Relaxed structures: NbN

In NbN, every N atom was replaced by C or P. Each began in the structure of NbN, and the atoms and the lattice relaxed within its symmetry.

NbP (P63mc), unstable to distortion according to a learned potential, relaxed in PBE (VASP):
{"group": "P6_3mc", "cell": {"a": 3.442, "c": 7.664}, "sites": [["Nb", "2b", "1/3", "2/3", 0.0348], ["P", "2b", "1/3", "2/3", 0.3502]]}
